Relaxed structures: HfTi2VN4

One point defect at a time was put into HfTi2VN4: N vacancy (next to 1 Hf, 1 Ti and 4 V); N vacancy (next to 4 Hf, 1 Ti and 1 V); V-on-Hf antisite. The perfect cell has 32 atoms. Its lattice was held, and the atoms relaxed.

HfTi2VN4 (P4mm), relaxed in r2SCAN:
{"group": "P4mm", "cell": {"a": 3.043, "c": 8.594}, "sites": [["Hf", "1b", 0.5, 0.5, 0.4938], ["N", "1a", 0, 0, 0.0002], ["N", "1a", 0, 0, 0.5007], ["N", "1b", 0.5, 0.5, 0.244], ["N", "1b", 0.5, 0.5, 0.7556], ["Ti", "1a", 0, 0, 0.7646], ["Ti", "1b", 0.5, 0.5, 0.0068], ["V", "1a", 0, 0, 0.2342]]}

HfTi2VN4 (P4mm), relaxed in PBEsol:
{"group": "P4mm", "cell": {"a": 3.023, "c": 8.529}, "sites": [["Hf", "1a", 0, 0, 0.4948], ["N", "1a", 0, 0, 0.2435], ["N", "1a", 0, 0, 0.7562], ["N", "1b", 0.5, 0.5, 0.0013], ["N", "1b", 0.5, 0.5, 0.5001], ["Ti", "1a", 0, 0, 0.0054], ["Ti", "1b", 0.5, 0.5, 0.7632], ["V", "1b", 0.5, 0.5, 0.2356]]}

A neutral N vacancy (next to 1 Hf, 1 Ti and 4 V) in HfTi2VN4 (P4mm), 32-atom cell, relaxed in r2SCAN:
{"group": "I4mm", "cell": {"a": 6.085, "c": 17.188}, "sites": [["Hf", "2a", 0, 0, 0.2575], ["Hf", "2a", 0, 0, 0.7572], ["Hf", "4b", 0, 0.5, 0.2548], ["N", "2a", 0, 0, 0.1229], ["N", "2a", 0, 0, 0.621], ["N", "2a", 0, 0, 0.8792], ["N", "4b", 0, 0.5, 0.1227], ["N", "4b", 0, 0.5, 0.3784], ["N", "8c", 0.2489, 0.2489, 0.7496], ["N", "8c", 0.2492, 0.2492, 0.4988], ["Ti", "2a", 0, 0, 0.4954], ["Ti", "2a", 0, 0, 0.9944], ["Ti", "4b", 0, 0.5, 0.4961], ["Ti", "8c", 0.2488, 0.2488, 0.1169], ["V", "8c", 0.2325, 0.2325, 0.3822]]}

A neutral N vacancy (next to 1 Hf, 1 Ti and 4 V) in HfTi2VN4 (P4mm), 32-atom cell, relaxed in PBEsol:
{"group": "I4mm", "cell": {"a": 6.046, "c": 17.058}, "sites": [["Hf", "2a", 0, 0, 0.2543], ["Hf", "2a", 0, 0, 0.7492], ["Hf", "4b", 0, 0.5, 0.2542], ["N", "2a", 0, 0, 0.124], ["N", "2a", 0, 0, 0.6205], ["N", "2a", 0, 0, 0.878], ["N", "4b", 0, 0.5, 0.1226], ["N", "4b", 0, 0.5, 0.379], ["N", "8c", 0.2493, 0.2493, 0.498], ["N", "8c", 0.2495, 0.2495, 0.25], ["Ti", "2a", 0, 0, 0.5016], ["Ti", "2a", 0, 0, 0.9989], ["Ti", "4b", 0, 0.5, 0.4965], ["Ti", "8c", 0.2497, 0.2497, 0.6181], ["V", "8c", 0.2355, 0.2355, 0.8816]]}

A neutral N vacancy (next to 4 Hf, 1 Ti and 1 V) in HfTi2VN4 (P4mm), 32-atom cell, relaxed in r2SCAN:
{"group": "I4mm", "cell": {"a": 6.085, "c": 17.188}, "sites": [["Hf", "8c", 0.2499, 0.2499, 0.503], ["N", "2a", 0, 0, 0.001], ["N", "2a", 0, 0, 0.2481], ["N", "2a", 0, 0, 0.7505], ["N", "4b", 0, 0.5, 0.2501], ["N", "4b", 0, 0.5, 0.4996], ["N", "8c", 0.2492, 0.2492, 0.6282], ["N", "8c", 0.25, 0.25, 0.3716], ["Ti", "2a", 0, 0, 0.3668], ["Ti", "2a", 0, 0, 0.8709], ["Ti", "4b", 0, 0.5, 0.3685], ["Ti", "8c", 0.249, 0.249, 0.7469], ["V", "2a", 0, 0, 0.1302], ["V", "2a", 0, 0, 0.6317], ["V", "4b", 0, 0.5, 0.133]]}

A neutral N vacancy (next to 4 Hf, 1 Ti and 1 V) in HfTi2VN4 (P4mm), 32-atom cell, relaxed in PBEsol:
{"group": "I4mm", "cell": {"a": 6.046, "c": 17.058}, "sites": [["Hf", "8c", 0.2498, 0.2498, 0.0025], ["N", "2a", 0, 0, 0.0011], ["N", "2a", 0, 0, 0.2476], ["N", "2a", 0, 0, 0.7507], ["N", "4b", 0, 0.5, 0.0001], ["N", "4b", 0, 0.5, 0.2495], ["N", "8c", 0.2488, 0.2488, 0.6282], ["N", "8c", 0.2496, 0.2496, 0.3714], ["Ti", "2a", 0, 0, 0.3664], ["Ti", "2a", 0, 0, 0.8709], ["Ti", "4b", 0, 0.5, 0.3694], ["Ti", "8c", 0.2491, 0.2491, 0.7475], ["V", "2a", 0, 0, 0.1299], ["V", "2a", 0, 0, 0.6333], ["V", "4b", 0, 0.5, 0.1317]]}

A neutral V-on-Hf antisite in HfTi2VN4 (P4mm), 32-atom cell, spin-polarized, relaxed in r2SCAN:
{"group": "I4mm", "cell": {"a": 6.085, "c": 17.188}, "sites": [["Hf", "2a", 0, 0, 0.7526], ["Hf", "4b", 0, 0.5, 0.2539], ["N", "2a", 0, 0, 0.1214], ["N", "2a", 0, 0, 0.3725], ["N", "2a", 0, 0, 0.6224], ["N", "2a", 0, 0, 0.8777], ["N", "4b", 0, 0.5, 0.1232], ["N", "4b", 0, 0.5, 0.3782], ["N", "8c", 0.2479, 0.2479, 0.2495], ["N", "8c", 0.2494, 0.2494, 0.5008], ["Ti", "2a", 0, 0, 0.4979], ["Ti", "2a", 0, 0, 0.9977], ["Ti", "4b", 0, 0.5, 0.4975], ["Ti", "8c", 0.2448, 0.2448, 0.1201], ["V", "2a", 0, 0, 0.2449], ["V", "8c", 0.2466, 0.2466, 0.3814]]}

A neutral V-on-Hf antisite in HfTi2VN4 (P4mm), 32-atom cell, spin-polarized, relaxed in PBEsol:
{"group": "I4mm", "cell": {"a": 6.046, "c": 17.058}, "sites": [["Hf", "2a", 0, 0, 0.753], ["Hf", "4b", 0, 0.5, 0.2531], ["N", "2a", 0, 0, 0.1243], ["N", "2a", 0, 0, 0.3738], ["N", "2a", 0, 0, 0.622], ["N", "2a", 0, 0, 0.8784], ["N", "4b", 0, 0.5, 0.1224], ["N", "4b", 0, 0.5, 0.3782], ["N", "8c", 0.245, 0.245, 0.2501], ["N", "8c", 0.2494, 0.2494, 0.4993], ["Ti", "2a", 0, 0, 0.498], ["Ti", "2a", 0, 0, 0.9968], ["Ti", "4b", 0, 0.5, 0.497], ["Ti", "8c", 0.246, 0.246, 0.1204], ["V", "2a", 0, 0, 0.2509], ["V", "8c", 0.243, 0.243, 0.3805]]}
